Relaxed structures: InGa3Sb3As

A uniaxial stress strained InGa3Sb3As along [11-20]. Positive strain is tensile. Indices refer to the conventional cell of the ordered crystal (R3m). The atoms and the rest of the lattice relaxed, so that the only stress is the imposed one.

InGa3Sb3As (R3m), relaxed in vdW-DF2 (VASP):
{"group": "R3m", "cell": {"a": 4.535, "c": 44.289}, "sites": [["As", "3a", 0, 0, 0.0592], ["Ga", "3a", 0, 0, 0.0011], ["Ga", "3a", 0, 0, 0.2511], ["Ga", "3a", 0, 0, 0.501], ["In", "3a", 0, 0, 0.7466], ["Sb", "3a", 0, 0, 0.3138], ["Sb", "3a", 0, 0, 0.5636], ["Sb", "3a", 0, 0, 0.8135]]}

InGa3Sb3As (R3m), -1% uniaxial strain along [11-20], relaxed in r2SCAN (VASP):
{"group": "Cm", "cell": {"a": 7.533, "b": 4.292, "c": 14.368, "beta": 99.85}, "sites": [["As", "2a", 0.4416, 0.5, 0.8228], ["Ga", "2a", 0.2485, 0.5, 0.2464], ["Ga", "2a", 0.498, 0, 0.4966], ["Ga", "2a", 0.4984, 0.5, 0.9962], ["In", "2a", 0.253, 0, 0.7601], ["Sb", "2a", 0.1866, 0, 0.5597], ["Sb", "2a", 0.1869, 0.5, 0.059], ["Sb", "2a", 0.437, 0, 0.3092]]}

InGa3Sb3As (R3m), -1% uniaxial strain along [11-20], relaxed in PBEsol (VASP):
{"group": "Cm", "cell": {"a": 7.513, "b": 4.28, "c": 14.315, "beta": 99.85}, "sites": [["As", "2a", 0.4415, 0.5, 0.8224], ["Ga", "2a", 0.2482, 0.5, 0.2465], ["Ga", "2a", 0.4983, 0, 0.4968], ["Ga", "2a", 0.4983, 0.5, 0.9963], ["In", "2a", 0.2528, 0, 0.76], ["Sb", "2a", 0.187, 0, 0.5597], ["Sb", "2a", 0.187, 0.5, 0.059], ["Sb", "2a", 0.4369, 0, 0.3093]]}

InGa3Sb3As (R3m), -1% uniaxial strain along [11-20], relaxed in vdW-DF2 (VASP):
{"group": "Cm", "cell": {"a": 7.878, "b": 4.489, "c": 15.007, "beta": 99.85}, "sites": [["As", "2a", 0.4414, 0.5, 0.8225], ["Ga", "2a", 0.2484, 0.5, 0.2464], ["Ga", "2a", 0.4983, 0, 0.497], ["Ga", "2a", 0.4985, 0.5, 0.9964], ["In", "2a", 0.2529, 0, 0.76], ["Sb", "2a", 0.1867, 0, 0.5597], ["Sb", "2a", 0.1868, 0.5, 0.0588], ["Sb", "2a", 0.4369, 0, 0.3092]]}

InGa3Sb3As (R3m), -2% uniaxial strain along [11-20], relaxed in r2SCAN (VASP):
{"group": "Cm", "cell": {"a": 7.556, "b": 4.249, "c": 14.382, "beta": 99.65}, "sites": [["As", "2a", 0.4423, 0.5, 0.823], ["Ga", "2a", 0.248, 0.5, 0.2462], ["Ga", "2a", 0.4974, 0, 0.4964], ["Ga", "2a", 0.4978, 0.5, 0.9961], ["In", "2a", 0.2524, 0, 0.7599], ["Sb", "2a", 0.1871, 0, 0.5598], ["Sb", "2a", 0.1874, 0.5, 0.0592], ["Sb", "2a", 0.4376, 0, 0.3094]]}

InGa3Sb3As (R3m), -2% uniaxial strain along [11-20], relaxed in PBEsol (VASP):
{"group": "Cm", "cell": {"a": 7.536, "b": 4.237, "c": 14.331, "beta": 99.65}, "sites": [["As", "2a", 0.4421, 0.5, 0.8226], ["Ga", "2a", 0.2477, 0.5, 0.2463], ["Ga", "2a", 0.4976, 0, 0.4966], ["Ga", "2a", 0.4979, 0.5, 0.9962], ["In", "2a", 0.2521, 0, 0.7597], ["Sb", "2a", 0.1874, 0, 0.5599], ["Sb", "2a", 0.1877, 0.5, 0.0592], ["Sb", "2a", 0.4375, 0, 0.3095]]}

InGa3Sb3As (R3m), -2% uniaxial strain along [11-20], relaxed in vdW-DF2 (VASP):
{"group": "Cm", "cell": {"a": 7.903, "b": 4.444, "c": 15.035, "beta": 99.7}, "sites": [["As", "2a", 0.4421, 0.5, 0.8227], ["Ga", "2a", 0.2477, 0.5, 0.2462], ["Ga", "2a", 0.4975, 0, 0.4968], ["Ga", "2a", 0.498, 0.5, 0.9961], ["In", "2a", 0.2523, 0, 0.7598], ["Sb", "2a", 0.1871, 0, 0.5599], ["Sb", "2a", 0.1877, 0.5, 0.0591], ["Sb", "2a", 0.4375, 0, 0.3095]]}

InGa3Sb3As (R3m), -3% uniaxial strain along [11-20], relaxed in r2SCAN (VASP):
{"group": "Cm", "cell": {"a": 7.578, "b": 4.206, "c": 14.396, "beta": 99.45}, "sites": [["As", "2a", 0.4429, 0.5, 0.8232], ["Ga", "2a", 0.2476, 0.5, 0.246], ["Ga", "2a", 0.4969, 0, 0.4962], ["Ga", "2a", 0.4973, 0.5, 0.996], ["In", "2a", 0.2516, 0, 0.7597], ["Sb", "2a", 0.1876, 0, 0.56], ["Sb", "2a", 0.188, 0.5, 0.0594], ["Sb", "2a", 0.4382, 0, 0.3096]]}

InGa3Sb3As (R3m), -3% uniaxial strain along [11-20], relaxed in PBEsol (VASP):
{"group": "Cm", "cell": {"a": 7.559, "b": 4.193, "c": 14.348, "beta": 99.45}, "sites": [["As", "2a", 0.4428, 0.5, 0.8229], ["Ga", "2a", 0.2471, 0.5, 0.2461], ["Ga", "2a", 0.4969, 0, 0.4964], ["Ga", "2a", 0.4974, 0.5, 0.996], ["In", "2a", 0.2514, 0, 0.7595], ["Sb", "2a", 0.1878, 0, 0.5601], ["Sb", "2a", 0.1884, 0.5, 0.0594], ["Sb", "2a", 0.4381, 0, 0.3097]]}

InGa3Sb3As (R3m), -3% uniaxial strain along [11-20], relaxed in vdW-DF2 (VASP):
{"group": "Cm", "cell": {"a": 7.926, "b": 4.399, "c": 15.057, "beta": 99.53}, "sites": [["As", "2a", 0.4429, 0.5, 0.8229], ["Ga", "2a", 0.247, 0.5, 0.246], ["Ga", "2a", 0.4969, 0, 0.4966], ["Ga", "2a", 0.4974, 0.5, 0.9958], ["In", "2a", 0.2518, 0, 0.7596], ["Sb", "2a", 0.1876, 0, 0.5601], ["Sb", "2a", 0.1884, 0.5, 0.0593], ["Sb", "2a", 0.438, 0, 0.3097]]}

InGa3Sb3As (R3m), -3% uniaxial strain along [11-20], other dimensions held, relaxed in r2SCAN (VASP):
{"group": "Cm", "cell": {"a": 7.51, "b": 4.206, "c": 14.354, "beta": 100.04}, "sites": [["As", "2a", 0.0579, 0, 0.1769], ["Ga", "2a", 0.0025, 0.5, 0.5038], ["Ga", "2a", 0.0025, 0, 0.004], ["Ga", "2a", 0.2526, 0, 0.7539], ["In", "2a", 0.2492, 0.5, 0.2405], ["Sb", "2a", 0.0618, 0.5, 0.6904], ["Sb", "2a", 0.3117, 0.5, 0.44], ["Sb", "2a", 0.3118, 0, 0.9405]]}

InGa3Sb3As (R3m), -3% uniaxial strain along [11-20], other dimensions held, relaxed in PBEsol (VASP):
{"group": "Cm", "cell": {"a": 7.488, "b": 4.193, "c": 14.3, "beta": 100.05}, "sites": [["As", "2a", 0.0579, 0, 0.1772], ["Ga", "2a", 0.0026, 0, 0.0039], ["Ga", "2a", 0.0026, 0.5, 0.5036], ["Ga", "2a", 0.2528, 0, 0.7539], ["In", "2a", 0.2493, 0.5, 0.2406], ["Sb", "2a", 0.0618, 0.5, 0.6903], ["Sb", "2a", 0.3115, 0.5, 0.4399], ["Sb", "2a", 0.3116, 0, 0.9405]]}

InGa3Sb3As (R3m), -3% uniaxial strain along [11-20], other dimensions held, relaxed in vdW-DF2 (VASP):
{"group": "Cm", "cell": {"a": 7.854, "b": 4.399, "c": 14.993, "beta": 100.06}, "sites": [["As", "2a", 0.4421, 0.5, 0.8229], ["Ga", "2a", 0.2473, 0.5, 0.246], ["Ga", "2a", 0.4975, 0, 0.4966], ["Ga", "2a", 0.4975, 0.5, 0.996], ["In", "2a", 0.2511, 0, 0.7595], ["Sb", "2a", 0.1881, 0, 0.56], ["Sb", "2a", 0.1883, 0.5, 0.0593], ["Sb", "2a", 0.4381, 0, 0.3097]]}
